Relaxed structures: BeF2

Biaxial strain was applied to BeF2 in the (0001) plane. Positive strain is tensile. The atoms and the rest of the lattice relaxed, so that the only stress is the imposed one.

BeF2 (P3121), -0.75% biaxial strain in the (0001) plane, relaxed in PBEsol (VASP):
{"group": "P3_121", "cell": {"a": 4.709, "c": 5.202}, "sites": [["Be", "3a", 0, 0.4657, "2/3"], ["F", "6c", 0.1387, 0.7254, 0.4477]]}

BeF2 (P3121), +0.75% biaxial strain in the (0001) plane, relaxed in PBEsol (VASP):
{"group": "P3_121", "cell": {"a": 4.78, "c": 5.191}, "sites": [["Be", "3a", 0, 0.47, "2/3"], ["F", "6c", 0.1488, 0.7329, 0.4529]]}

BeF2 (P3121), +1.5% biaxial strain in the (0001) plane, relaxed in PBEsol (VASP):
{"group": "P3_121", "cell": {"a": 4.815, "c": 5.185}, "sites": [["Be", "3a", 0, 0.4722, "2/3"], ["F", "6c", 0.154, 0.7369, 0.4558]]}

BeF2 (P3121), +1.5% biaxial strain in the (0001) plane, other dimensions held, relaxed in PBEsol (VASP):
{"group": "P3_121", "cell": {"a": 4.815, "c": 5.196}, "sites": [["Be", "3a", 0, 0.4726, "2/3"], ["F", "6c", 0.1546, 0.7375, 0.4565]]}
